Monoclinic Rb3Nb2S11 from first principles

This crystal was derived from K3Nb2S11 (C2/c) by replacing K by Rb.

Method
Our DFT code relaxed the cell in PBEsol, with our DFT code's soft PAW datasets, plane waves to 420 eV, Gaussian smearing of 0.02 eV. That geometry also served for the hybrid HSE06 (our DFT code). A copy was also relaxed with the machine-learned potential PET-OMAD-S.

Computing times, on virtual CPUs of a shared AMD EPYC server
Method | k-points | One run
PBEsol (our DFT code) | 3×2×3 | 97 s on 6 CPUs
r2SCAN (VASP) | 3×2×3 | not given
DSH (our DFT code) | 2×1×2 | 2.4 min on 8 CPUs
HSE06 (our DFT code) | 2×2×2 | 84 s on 12 CPUs
PET-OMAD-S | n/a | under 1 s on 1 CPU
One run is the wall time to compute the 64-atom cell from scratch, at fixed geometry with those k-points, plus any analysis of its bands, orbitals and charges, which differs between methods. One run of DSH (our DFT code) leaves out the run for its permittivity. Semilocal runs correct the energies, forces and stresses of HSE06 (our DFT code) for a coarse k-mesh, and a single run's time leaves them out.

The formation energy's elemental references include the S8 molecule. The HSE06 k-mesh is coarse, which can put its gap about 0.05 eV off.

Structure
Monoclinic, C2/c (No. 15), with a = 35.766 Å, b = 8.038 Å, c = 12.340 Å, β = 99.0°
S 8f (0.1643, 0.089, 0.0469), 8f (0.0521, 0.691, 0.0734), 8f (0.1312, 0.560, 0.0478), 8f (0.0454, 0.004, 0.8532), 8f (0.2348, 0.139, 0.5023), 8f (0.3167, 0.018, 0.5051), 8f (0.0411, 0.441, 0.4272), 8f (0.1189, 0.042, 0.5904), 8f (0.1421, 0.130, 0.3584), 8f (0.1099, 0.317, 0.2717), 8f (0.3003, 0.265, 0.2450)
Rb 8f (0.3851, 0.218, 0.1711), 8f (0.2099, 0.348, 0.2514), 8f (0.0335, 0.189, 0.0939)
Nb 8f (0.0841, 0.201, 0.4254), 8f (0.1768, 0.212, 0.5773)

Stability
At 0 K, PBEsol finds no imaginary vibration at the zone centre.

Properties
Method | Band gap (eV) | Formation energy (eV/atom) | Volume per atom (Å³) | Bulk modulus (GPa)
PBEsol | 1.44 | −0.901 | 27.37 | 12
HSE06 | 2.38 | n/a | n/a | n/a
PET-OMAD-S | n/a | −0.892 | 27.49 | 12

In PBEsol the gap is nearly direct; the valence edge is mainly S p; the conduction edge is mainly Nb d and S p. The hybrid DSH in our DFT code disagrees on the band gap, giving 3.16 eV.